Relaxed structures: SrLaAgSe3

In SrLaAgSe3, one La atom in 6 was replaced by Y or Hf. All runs used one cell of 36 atoms, in which the atoms and the lattice relaxed.

SrLaAgSe3 (C2/m), relaxed in r2SCAN+D3(BJ)-ATM:
{"group": "C2/m", "cell": {"a": 18.688, "b": 4.235, "c": 8.674, "beta": 104.11}, "sites": [["Ag", "4i", 0.0278, 0, 0.7111], ["La", "4i", 0.1645, 0.5, 0.5927], ["Se", "2a", 0, 0, 0], ["Se", "2d", 0, 0.5, 0.5], ["Se", "4i", 0.1703, 0, 0.3505], ["Se", "4i", 0.1785, 0, 0.8397], ["Sr", "4i", 0.1277, 0.5, 0.0704]]}

Y substituting for La in SrLaAgSe3 (C2/m), 1 in 6, relaxed in r2SCAN:
36
Lattice="-2.0952 4.2345 8.4491 9.3411 -2.1165 -0.0045 2.0963 8.4696 -8.4491" pbc="T T T"
Se 7.768 6.349 -7.08
Ag 10.318 6.335 -6.017
Se 4.563 8.472 -5.494
La 7.511 4.199 -5.001
La 7.535 8.495 -5.004
Se 1.05 6.352 -4.218
La 3.935 6.353 -3.458
Se 6.862 2.05 -3.018
Se 6.903 6.351 -2.97
Ag 1.114 4.263 -2.419
Ag 1.124 8.49 -2.443
Se 3.677 4.219 -1.39
Se 3.699 8.473 -1.368
Sr 7.092 0.014 -0.605
Sr 7.081 4.222 -0.594
Sr 7.092 8.467 -0.595
Se 9.334 2.121 0.015
Se 9.338 6.348 -0.009
Se 9.337 10.586 -0.007
Sr 2.254 2.119 0.591
Sr 2.266 6.345 0.577
Sr 2.247 10.589 0.585
Se 5.653 2.207 1.434
Se 5.664 6.263 1.431
Ag 8.222 2.184 2.455
Ag 8.252 6.319 2.453
Se 2.527 4.235 2.945
Se 2.442 8.464 2.947
Y 5.366 4.241 3.451
Se -1.01 2.12 4.197
Se 8.157 4.241 4.275
La 1.866 2.126 4.994
La 1.766 6.34 4.953
Se 4.838 2.185 5.436
Ag -0.973 4.197 6.012
Se 1.585 4.244 7.077

Y substituting for La in SrLaAgSe3 (C2/m), 1 in 6, relaxed in PBEsol:
36
Lattice="-2.0566 4.1844 8.2647 9.2341 -2.0912 0.0116 2.0581 8.3695 -8.2647" pbc="T T T"
Se 7.659 6.274 -6.962
Ag 10.111 6.255 -5.866
Se 4.5 8.372 -5.367
La 7.414 4.148 -4.904
La 7.443 8.395 -4.902
Se 1.03 6.27 -4.128
La 3.885 6.278 -3.363
Se 6.775 2.03 -2.947
Se 6.827 6.275 -2.905
Ag 1.19 8.388 -2.394
Ag 1.182 4.229 -2.348
Se 3.651 4.168 -1.31
Se 3.661 8.374 -1.29
Sr 7.032 0.018 -0.594
Sr 7.027 4.169 -0.596
Sr 7.034 8.366 -0.589
Se 9.225 2.097 0.042
Se 9.23 6.272 0.008
Sr 2.204 2.093 0.593
Sr 2.216 6.271 0.577
Sr 2.197 10.465 0.588
Se 5.584 2.182 1.363
Se 5.593 6.188 1.354
Ag 8.049 2.183 2.436
Ag 8.071 6.221 2.42
Se 2.497 4.184 2.885
Se 2.413 8.364 2.887
Y 5.314 4.192 3.367
Se -0.985 2.096 4.098
Se 8.053 4.198 4.241
La 1.859 2.102 4.906
La 1.747 6.266 4.859
Se 4.803 2.157 5.326
Ag -0.864 4.133 5.887
Se 1.595 4.195 6.972
Se 7.171 2.093 8.275

Hf substituting for La in SrLaAgSe3 (C2/m), 1 in 6, relaxed in r2SCAN:
36
Lattice="-2.0881 4.2132 8.4493 9.2616 -2.0994 -0.0196 2.0935 8.4073 -8.4381" pbc="T T T"
Se 7.701 6.298 -7.082
Ag 10.251 6.262 -6.041
Se 4.539 8.416 -5.503
La 7.441 4.125 -5.008
La 7.488 8.447 -4.997
Se 10.298 4.225 -4.198
La 3.926 6.301 -3.466
Se 6.783 1.925 -3.091
Se 6.874 6.293 -2.972
Ag 1.099 4.282 -2.377
Ag 1.116 8.509 -2.436
Se 3.662 4.159 -1.393
Se 3.718 8.409 -1.347
Sr 7.001 0.005 -0.613
Sr 7.003 4.185 -0.612
Sr 7.014 8.405 -0.598
Se 9.237 2.1 0.034
Se 9.249 6.299 -0.025
Se 9.252 10.508 -0.036
Sr 2.242 2.088 0.58
Sr 2.279 6.297 0.553
Sr 2.258 10.516 0.587
Se 5.568 2.317 1.518
Se 5.615 6.084 1.521
Ag 8.17 2.287 2.464
Ag 8.332 6.314 2.486
Se 2.603 4.205 2.923
Se 2.394 8.387 2.924
Hf 5.24 4.217 3.442
Se -0.961 2.132 4.137
Se 7.901 4.252 4.305
La 1.673 6.29 4.919
La 1.872 2.11 4.998
Se 4.839 2.282 5.359
Ag -0.974 4.128 6.002
Se 1.584 4.229 7.078

Hf substituting for La in SrLaAgSe3 (C2/m), 1 in 6, relaxed in PBEsol:
36
Lattice="-2.0406 4.1619 8.2585 9.162 -2.0717 0.0073 2.0492 8.3065 -8.2477" pbc="T T T"
Se 7.593 6.228 -6.955
Ag 10.049 6.174 -5.877
Se 4.485 8.318 -5.373
La 7.345 4.083 -4.908
La 7.406 8.345 -4.885
Se 10.175 4.15 -4.092
La 3.873 6.229 -3.368
Se 6.694 1.918 -3.007
Se 6.8 6.221 -2.903
Ag 1.191 8.375 -2.392
Ag 1.163 4.261 -2.276
Se 3.644 4.11 -1.306
Se 3.677 8.313 -1.271
Sr 6.945 0.019 -0.59
Sr 6.968 4.132 -0.622
Sr 6.963 8.308 -0.592
Se 9.152 6.23 0.003
Se 9.133 2.08 0.098
Sr 2.196 2.067 0.587
Sr 2.231 6.227 0.558
Sr 2.212 10.395 0.589
Se 5.516 2.292 1.447
Se 5.548 6.014 1.438
Ag 8.094 6.157 2.444
Ag 7.99 2.307 2.485
Se 2.593 4.159 2.863
Se 2.378 8.293 2.861
Hf 5.226 4.168 3.365
Se -0.925 2.095 4.027
Se 7.808 4.222 4.325
La 1.659 6.221 4.817
La 1.876 2.091 4.905
Se 4.818 2.249 5.256
Ag -0.857 4.051 5.867
Se 1.603 4.185 6.965
Se 7.104 2.085 8.236

Hf substituting for La in SrLaAgSe3 (C2/m), 1 in 6, relaxed in r2SCAN+D3(BJ)-ATM:
36
Lattice="-2.0774 4.192 8.4112 9.2003 -2.0866 -0.024 2.0863 8.3671 -8.4004" pbc="T T T"
Se 7.644 6.265 -7.066
Ag 10.193 6.21 -6.024
Se 4.5 8.372 -5.484
La 7.385 4.102 -4.999
La 7.443 8.402 -4.983
Se 10.21 4.233 -4.141
La 3.896 6.272 -3.447
Se 6.744 1.914 -3.079
Se 6.836 6.262 -2.963
Ag 1.096 4.25 -2.368
Ag 1.115 8.525 -2.405
Se 3.648 4.135 -1.379
Se 3.706 8.366 -1.328
Sr 6.945 0.008 -0.608
Sr 6.954 4.159 -0.626
Sr 6.964 8.358 -0.6
Se 9.175 2.088 0.027
Se 9.18 6.263 -0.026
Se 9.19 10.456 -0.047
Sr 2.268 6.261 0.547
Sr 2.225 2.074 0.578
Sr 2.243 10.464 0.581
Se 5.521 2.298 1.49
Se 5.589 6.054 1.501
Ag 8.114 2.289 2.443
Ag 8.361 6.341 2.512
Se 2.571 4.182 2.902
Se 2.356 8.346 2.903
Hf 5.201 4.195 3.411
Se -0.945 2.119 4.094
Se 7.849 4.238 4.273
La 1.654 6.253 4.898
La 1.867 2.098 4.981
Se 4.823 2.269 5.333
Ag -0.976 4.099 5.961
Se 1.575 4.206 7.057
